Relaxed structures: C30H18

Hydrostatic pressure was applied to C30H18. The atoms and the lattice relaxed at each pressure.

C30H18 (P21/c), relaxed in HSE06+D3 (VASP):
{"group": "P2_1/c", "cell": {"a": 9.289, "b": 15.229, "c": 6.48, "beta": 100.74}, "sites": [["C", "4e", 0.0362, 0.1304, 0.1985], ["C", "4e", 0.0805, 0.1725, 0.3907], ["C", "4e", 0.139, 0.0908, 0.1016], ["C", "4e", 0.2168, 0.6351, 0.8198], ["C", "4e", 0.2265, 0.1734, 0.483], ["C", "4e", 0.2614, 0.5899, 0.0045], ["C", "4e", 0.2886, 0.0909, 0.1921], ["C", "4e", 0.3191, 0.6804, 0.7287], ["C", "4e", 0.3333, 0.1332, 0.3874], ["C", "4e", 0.3569, 0.0032, 0.9013], ["C", "4e", 0.3964, 0.0462, 0.0927], ["C", "4e", 0.4085, 0.5888, 0.1067], ["C", "4e", 0.4551, 0.5433, 0.3055], ["C", "4e", 0.4643, 0.6793, 0.8246], ["C", "4e", 0.4876, 0.1341, 0.4868], ["H", "4e", 0.001, 0.2045, 0.4678], ["H", "4e", 0.0786, 0.629, 0.3744], ["H", "4e", 0.1019, 0.0582, 0.953], ["H", "4e", 0.1021, 0.6352, 0.7466], ["H", "4e", 0.1795, 0.5547, 0.0701], ["H", "4e", 0.2441, 0.0062, 0.8224], ["H", "4e", 0.2574, 0.206, 0.6328], ["H", "4e", 0.2863, 0.7165, 0.5835], ["H", "4e", 0.4583, 0.2146, 0.7495]]}

C30H18 (P21/c), relaxed in rVV10 (our DFT code):
{"group": "P2_1/c", "cell": {"a": 9.331, "b": 14.837, "c": 6.475, "beta": 101.88}, "sites": [["C", "4e", 0.0386, 0.1299, 0.2132], ["C", "4e", 0.0864, 0.1718, 0.4098], ["C", "4e", 0.1401, 0.0907, 0.1115], ["C", "4e", 0.2036, 0.6345, 0.8068], ["C", "4e", 0.2346, 0.1731, 0.5015], ["C", "4e", 0.2515, 0.5895, 0.9962], ["C", "4e", 0.2918, 0.0913, 0.2011], ["C", "4e", 0.3046, 0.6801, 0.711], ["C", "4e", 0.3402, 0.1334, 0.4011], ["C", "4e", 0.3545, 0.0038, 0.9013], ["C", "4e", 0.3979, 0.0467, 0.0971], ["C", "4e", 0.4008, 0.5887, 0.0983], ["C", "4e", 0.4512, 0.5434, 0.3012], ["C", "4e", 0.452, 0.6794, 0.807], ["C", "4e", 0.4964, 0.1342, 0.5], ["H", "4e", 0.008, 0.2033, 0.4906], ["H", "4e", 0.0777, 0.6283, 0.3594], ["H", "4e", 0.0874, 0.6346, 0.7336], ["H", "4e", 0.1004, 0.058, 0.9602], ["H", "4e", 0.1706, 0.5543, 0.0656], ["H", "4e", 0.2401, 0.0071, 0.8229], ["H", "4e", 0.2682, 0.2055, 0.6546], ["H", "4e", 0.2689, 0.716, 0.5626], ["H", "4e", 0.4719, 0.2147, 0.7707]]}

C30H18 (P21/c), relaxed in r2SCAN+D3(BJ) (our DFT code):
{"group": "P2_1/c", "cell": {"a": 9.231, "b": 14.842, "c": 6.459, "beta": 100.8}, "sites": [["C", "4e", 0.0309, 0.13, 0.2019], ["C", "4e", 0.0748, 0.1722, 0.3965], ["C", "4e", 0.1352, 0.0906, 0.1035], ["C", "4e", 0.2166, 0.6352, 0.8104], ["C", "4e", 0.222, 0.1735, 0.49], ["C", "4e", 0.2608, 0.5899, 0.998], ["C", "4e", 0.2859, 0.0911, 0.1949], ["C", "4e", 0.3203, 0.6807, 0.7178], ["C", "4e", 0.3304, 0.1334, 0.3932], ["C", "4e", 0.3556, 0.0034, 0.9001], ["C", "4e", 0.395, 0.0464, 0.0942], ["C", "4e", 0.4089, 0.5889, 0.1014], ["C", "4e", 0.4552, 0.5434, 0.3028], ["C", "4e", 0.4666, 0.6797, 0.815], ["C", "4e", 0.4856, 0.1344, 0.4936], ["H", "4e", 0.0058, 0.7039, 0.0256], ["H", "4e", 0.0846, 0.6284, 0.3718], ["H", "4e", 0.0984, 0.0579, 0.9534], ["H", "4e", 0.1013, 0.6353, 0.7362], ["H", "4e", 0.1779, 0.5548, 0.0647], ["H", "4e", 0.2422, 0.0065, 0.8206], ["H", "4e", 0.2525, 0.2062, 0.6414], ["H", "4e", 0.2878, 0.7167, 0.5706], ["H", "4e", 0.455, 0.215, 0.7601]]}

C30H18 (P21/c), at 2 GPa, relaxed in rVV10 (our DFT code):
{"group": "P2_1/c", "cell": {"a": 9.097, "b": 14.152, "c": 6.342, "beta": 101.17}, "sites": [["C", "4e", 0.0239, 0.1305, 0.2188], ["C", "4e", 0.0699, 0.1721, 0.4214], ["C", "4e", 0.1299, 0.0925, 0.1129], ["C", "4e", 0.2063, 0.6353, 0.7877], ["C", "4e", 0.2206, 0.1737, 0.5161], ["C", "4e", 0.2525, 0.5897, 0.9826], ["C", "4e", 0.284, 0.0937, 0.2049], ["C", "4e", 0.3115, 0.6813, 0.689], ["C", "4e", 0.3306, 0.1351, 0.4115], ["C", "4e", 0.3521, 0.0049, 0.8978], ["C", "4e", 0.3943, 0.0489, 0.098], ["C", "4e", 0.4039, 0.5897, 0.0883], ["C", "4e", 0.4525, 0.5443, 0.2967], ["C", "4e", 0.4612, 0.6809, 0.7882], ["C", "4e", 0.4892, 0.1358, 0.5128], ["H", "4e", 0.012, 0.7033, 0.9956], ["H", "4e", 0.0883, 0.6352, 0.7124], ["H", "4e", 0.092, 0.0597, 0.9568], ["H", "4e", 0.0946, 0.6284, 0.355], ["H", "4e", 0.1686, 0.5532, 0.0532], ["H", "4e", 0.236, 0.0094, 0.8162], ["H", "4e", 0.2526, 0.2055, 0.6744], ["H", "4e", 0.2774, 0.717, 0.5353], ["H", "4e", 0.4588, 0.2159, 0.7919]]}

C30H18 (P21/c), at 2 GPa, relaxed in r2SCAN+D3(BJ) (our DFT code):
{"group": "P2_1/c", "cell": {"a": 9.051, "b": 14.102, "c": 6.297, "beta": 100.94}, "sites": [["C", "4e", 0.0239, 0.1306, 0.2175], ["C", "4e", 0.0692, 0.1723, 0.42], ["C", "4e", 0.1299, 0.0923, 0.1121], ["C", "4e", 0.209, 0.6354, 0.7878], ["C", "4e", 0.2194, 0.1737, 0.5152], ["C", "4e", 0.2543, 0.5897, 0.9826], ["C", "4e", 0.2836, 0.0933, 0.2047], ["C", "4e", 0.3144, 0.6817, 0.6901], ["C", "4e", 0.3295, 0.1348, 0.4111], ["C", "4e", 0.3525, 0.0047, 0.8978], ["C", "4e", 0.3941, 0.0484, 0.0981], ["C", "4e", 0.4053, 0.5895, 0.0882], ["C", "4e", 0.4532, 0.5442, 0.2967], ["C", "4e", 0.4637, 0.6811, 0.7893], ["C", "4e", 0.4876, 0.1355, 0.5125], ["H", "4e", 0.0129, 0.7036, 0.9976], ["H", "4e", 0.0914, 0.6355, 0.7124], ["H", "4e", 0.0926, 0.0595, 0.9562], ["H", "4e", 0.0941, 0.6287, 0.3566], ["H", "4e", 0.1703, 0.5532, 0.0525], ["H", "4e", 0.2369, 0.0089, 0.8164], ["H", "4e", 0.2507, 0.2055, 0.6734], ["H", "4e", 0.2811, 0.7176, 0.5369], ["H", "4e", 0.4563, 0.2161, 0.7903]]}

C30H18 (P21/c), at 4 GPa, relaxed in HSE06+D3 (VASP):
{"group": "P2_1/c", "cell": {"a": 8.949, "b": 13.864, "c": 6.22, "beta": 100.94}, "sites": [["C", "4e", 0.0205, 0.1305, 0.2228], ["C", "4e", 0.0663, 0.1719, 0.4281], ["C", "4e", 0.1275, 0.0929, 0.1148], ["C", "4e", 0.2063, 0.6355, 0.7804], ["C", "4e", 0.2177, 0.1737, 0.5236], ["C", "4e", 0.2521, 0.5895, 0.9774], ["C", "4e", 0.2824, 0.0947, 0.2072], ["C", "4e", 0.3126, 0.6818, 0.6804], ["C", "4e", 0.3286, 0.1356, 0.4161], ["C", "4e", 0.3514, 0.0051, 0.897], ["C", "4e", 0.3937, 0.0495, 0.0988], ["C", "4e", 0.4042, 0.5901, 0.0842], ["C", "4e", 0.4526, 0.5446, 0.2952], ["C", "4e", 0.463, 0.6815, 0.7807], ["C", "4e", 0.4882, 0.1361, 0.5185], ["H", "4e", 0.0166, 0.7028, 0.9872], ["H", "4e", 0.0875, 0.6352, 0.7041], ["H", "4e", 0.0901, 0.0601, 0.9563], ["H", "4e", 0.0989, 0.6284, 0.3511], ["H", "4e", 0.1674, 0.5521, 0.0481], ["H", "4e", 0.2345, 0.0097, 0.8146], ["H", "4e", 0.2496, 0.205, 0.6846], ["H", "4e", 0.2791, 0.7174, 0.5243], ["H", "4e", 0.4559, 0.2162, 0.8007]]}

C30H18 (P21/c), at 4 GPa, relaxed in rVV10 (our DFT code):
{"group": "P2_1/c", "cell": {"a": 8.988, "b": 13.743, "c": 6.252, "beta": 101.0}, "sites": [["C", "4e", 0.0188, 0.1305, 0.2257], ["C", "4e", 0.0648, 0.1722, 0.432], ["C", "4e", 0.1263, 0.0931, 0.1165], ["C", "4e", 0.2048, 0.6353, 0.7758], ["C", "4e", 0.2169, 0.174, 0.5282], ["C", "4e", 0.2508, 0.5894, 0.9744], ["C", "4e", 0.2819, 0.0951, 0.2094], ["C", "4e", 0.3113, 0.6818, 0.6746], ["C", "4e", 0.3283, 0.136, 0.42], ["C", "4e", 0.3505, 0.0054, 0.8965], ["C", "4e", 0.3934, 0.0502, 0.0996], ["C", "4e", 0.4035, 0.5903, 0.0817], ["C", "4e", 0.4521, 0.5449, 0.2939], ["C", "4e", 0.4625, 0.6817, 0.7752], ["C", "4e", 0.4883, 0.1367, 0.522], ["H", "4e", 0.0182, 0.7035, 0.9831], ["H", "4e", 0.0857, 0.6351, 0.6996], ["H", "4e", 0.0888, 0.0601, 0.9575], ["H", "4e", 0.1009, 0.6282, 0.3482], ["H", "4e", 0.166, 0.5519, 0.046], ["H", "4e", 0.2333, 0.0105, 0.8138], ["H", "4e", 0.2486, 0.2052, 0.69], ["H", "4e", 0.2776, 0.7171, 0.5175], ["H", "4e", 0.456, 0.2161, 0.8072]]}

C30H18 (P21/c), at 4 GPa, relaxed in r2SCAN+D3(BJ) (our DFT code):
{"group": "P2_1/c", "cell": {"a": 8.927, "b": 13.685, "c": 6.211, "beta": 100.82}, "sites": [["C", "4e", 0.0179, 0.1306, 0.2242], ["C", "4e", 0.0633, 0.1724, 0.4303], ["C", "4e", 0.1257, 0.093, 0.1155], ["C", "4e", 0.2069, 0.6355, 0.7759], ["C", "4e", 0.2151, 0.174, 0.527], ["C", "4e", 0.2522, 0.5894, 0.9743], ["C", "4e", 0.281, 0.0948, 0.2089], ["C", "4e", 0.3138, 0.6822, 0.6757], ["C", "4e", 0.3269, 0.1358, 0.4194], ["C", "4e", 0.3506, 0.0053, 0.8965], ["C", "4e", 0.393, 0.0498, 0.0996], ["C", "4e", 0.4046, 0.5902, 0.0818], ["C", "4e", 0.4526, 0.5448, 0.294], ["C", "4e", 0.4647, 0.682, 0.7765], ["C", "4e", 0.4867, 0.1365, 0.5215], ["H", "4e", 0.0201, 0.7038, 0.9855], ["H", "4e", 0.088, 0.6354, 0.6996], ["H", "4e", 0.0887, 0.0598, 0.9569], ["H", "4e", 0.1016, 0.6284, 0.3501], ["H", "4e", 0.167, 0.5518, 0.0452], ["H", "4e", 0.2337, 0.0102, 0.8137], ["H", "4e", 0.2463, 0.2052, 0.6886], ["H", "4e", 0.2807, 0.718, 0.5191], ["H", "4e", 0.4536, 0.2167, 0.8052]]}

C30H18 (P21/c), at 6 GPa, relaxed in HSE06+D3 (VASP):
{"group": "P2_1/c", "cell": {"a": 8.852, "b": 13.539, "c": 6.138, "beta": 100.75}, "sites": [["C", "4e", 0.0158, 0.1307, 0.2287], ["C", "4e", 0.0616, 0.1721, 0.4373], ["C", "4e", 0.1241, 0.0935, 0.1178], ["C", "4e", 0.2052, 0.6355, 0.7699], ["C", "4e", 0.2141, 0.1739, 0.534], ["C", "4e", 0.2509, 0.5893, 0.9701], ["C", "4e", 0.2802, 0.0957, 0.2114], ["C", "4e", 0.3126, 0.6825, 0.6679], ["C", "4e", 0.3262, 0.1362, 0.4238], ["C", "4e", 0.3497, 0.0052, 0.8961], ["C", "4e", 0.3927, 0.0505, 0.1003], ["C", "4e", 0.4041, 0.5906, 0.0781], ["C", "4e", 0.4525, 0.5452, 0.2927], ["C", "4e", 0.4643, 0.6823, 0.7692], ["C", "4e", 0.4871, 0.137, 0.5266], ["H", "4e", 0.0224, 0.7032, 0.9767], ["H", "4e", 0.0856, 0.6351, 0.6929], ["H", "4e", 0.0872, 0.0606, 0.9569], ["H", "4e", 0.1047, 0.6286, 0.3455], ["H", "4e", 0.1652, 0.5511, 0.0418], ["H", "4e", 0.2318, 0.0102, 0.813], ["H", "4e", 0.2457, 0.2047, 0.6981], ["H", "4e", 0.2795, 0.7183, 0.5092], ["H", "4e", 0.4531, 0.217, 0.8134]]}

C30H18 (P21/c), at 6 GPa, relaxed in r2SCAN+D3(BJ) (our DFT code):
{"group": "P2_1/c", "cell": {"a": 8.843, "b": 13.401, "c": 6.147, "beta": 100.65}, "sites": [["C", "4e", 0.0138, 0.1305, 0.2298], ["C", "4e", 0.0592, 0.1727, 0.4382], ["C", "4e", 0.1229, 0.0933, 0.119], ["C", "4e", 0.2056, 0.6356, 0.7672], ["C", "4e", 0.212, 0.1743, 0.5361], ["C", "4e", 0.2509, 0.5891, 0.968], ["C", "4e", 0.2794, 0.096, 0.2125], ["C", "4e", 0.3137, 0.6829, 0.6654], ["C", "4e", 0.325, 0.1365, 0.4261], ["C", "4e", 0.3493, 0.0058, 0.8959], ["C", "4e", 0.3924, 0.051, 0.1011], ["C", "4e", 0.4042, 0.5905, 0.0768], ["C", "4e", 0.4521, 0.5453, 0.2917], ["C", "4e", 0.4658, 0.6827, 0.7669], ["C", "4e", 0.4861, 0.1373, 0.5282], ["H", "4e", 0.0252, 0.7043, 0.9764], ["H", "4e", 0.086, 0.6353, 0.6903], ["H", "4e", 0.0865, 0.0597, 0.9585], ["H", "4e", 0.1067, 0.6282, 0.3443], ["H", "4e", 0.1652, 0.5504, 0.0396], ["H", "4e", 0.2315, 0.011, 0.8125], ["H", "4e", 0.2431, 0.2052, 0.7001], ["H", "4e", 0.2809, 0.7185, 0.5065], ["H", "4e", 0.4512, 0.217, 0.8161]]}
